Relaxed structures: TiWMoAl

In TiWMoAl, every Ti atom was replaced by Ni, Cu or Ta. Each began in the structure of TiWMoAl, and the atoms and the lattice relaxed within its symmetry.

TiWMoAl (F-43m), relaxed in LDA (Quantum ESPRESSO):
{"group": "F-43m", "cell": {"a": 6.204}, "sites": [["Al", "4b", 0, 0, 0.5], ["Mo", "4a", 0, 0, 0], ["Ti", "4d", 0.25, 0.25, 0.75], ["W", "4c", 0.25, 0.25, 0.25]]}

NiWMoAl (F-43m), relaxed in PBE (VASP):
{"group": "F-43m", "cell": {"a": 6.152}, "sites": [["Al", "4b", 0, 0, 0.5], ["Mo", "4a", 0, 0, 0], ["Ni", "4d", 0.25, 0.25, 0.75], ["W", "4c", 0.25, 0.25, 0.25]]}

NiWMoAl (F-43m), relaxed in LDA (Quantum ESPRESSO):
{"group": "F-43m", "cell": {"a": 6.038}, "sites": [["Al", "4b", 0, 0, 0.5], ["Mo", "4a", 0, 0, 0], ["Ni", "4d", 0.25, 0.25, 0.75], ["W", "4c", 0.25, 0.25, 0.25]]}

CuWMoAl (F-43m), relaxed in LDA (Quantum ESPRESSO):
{"group": "F-43m", "cell": {"a": 6.08}, "sites": [["Al", "4b", 0, 0, 0.5], ["Cu", "4d", 0.25, 0.25, 0.75], ["Mo", "4a", 0, 0, 0], ["W", "4c", 0.25, 0.25, 0.25]]}

TaWMoAl (F-43m), unstable to distortion according to a learned potential, relaxed in LDA (Quantum ESPRESSO):
{"group": "F-43m", "cell": {"a": 6.273}, "sites": [["Al", "4b", 0, 0, 0.5], ["Mo", "4a", 0, 0, 0], ["Ta", "4d", 0.25, 0.25, 0.75], ["W", "4c", 0.25, 0.25, 0.25]]}

CuWMoAl (F-43m), held on the lattice of TiWMoAl, relaxed in PBE (VASP):
{"group": "F-43m", "cell": {"a": 6.316}, "sites": [["Al", "4b", 0, 0, 0.5], ["Cu", "4d", 0.25, 0.25, 0.75], ["Mo", "4a", 0, 0, 0], ["W", "4c", 0.25, 0.25, 0.25]]}

CuWMoAl (F-43m), held on the lattice of TiWMoAl, relaxed in LDA (Quantum ESPRESSO):
{"group": "F-43m", "cell": {"a": 6.204}, "sites": [["Al", "4b", 0, 0, 0.5], ["Cu", "4d", 0.25, 0.25, 0.75], ["Mo", "4a", 0, 0, 0], ["W", "4c", 0.25, 0.25, 0.25]]}
